Crystal record: NiZnInSb (P3m1)

The starting structure is that of SnCu (P6_3/mmc), with Cu replaced by equal parts of Ni and Zn and Sn replaced by equal parts of In and Sb in one ordered arrangement.

We optimised the atoms and lattice with plane-wave PBE in VASP, keeping the symmetry. For comparison we relaxed it with the machine-learned potential SevenNet-0.

Computing times, on virtual CPUs of a shared server
Method | k-points | One run
PBE (VASP) | 10×10×7 | 60 s on 1 CPU
SevenNet-0 | n/a | under 1 s on 1 CPU
One run is the wall time to compute the 4-atom cell from scratch, at fixed geometry with those k-points, plus any analysis of its bands, orbitals and charges, which differs between methods.

The density of states is a broadened average over interpolated bands, and can be 20% or more from the value at the Fermi level itself. PBE: This metal's shear constants change too much with the k-mesh or smearing to give. The properties listed below are for a state with no moment on Ni. The Fermi velocity is from interpolated bands, which at times puts it 10 to 20% too low.

The crystal is trigonal (P3m1). Its primitive cell in extended XYZ format, in Å:
4
Lattice="4.2424 0 0 -2.1212 3.674 0 0 0 5.0821" pbc="T T T"
Ni 0 0 5.063
Zn 0 0 2.527
In 0 2.449 1.066
Sb 2.121 1.225 4.05

At 0 K, PBE finds no imaginary vibration at the zone centre.

Formation energy (eV/atom): PBE gives −0.135, SevenNet-0 gives −0.176
Volume per atom (Å³): PBE gives 19.80, SevenNet-0 gives 19.64
Bulk modulus (GPa): PBE gives 71, SevenNet-0 gives 68
Density of states at E_F (states/eV per atom): PBE gives 0.39
Highest phonon at Γ (cm⁻¹): PBE gives 213, SevenNet-0 gives 243
Mean Fermi velocity (10⁵ m/s): PBE gives 7.7

It has no band gap in PBE.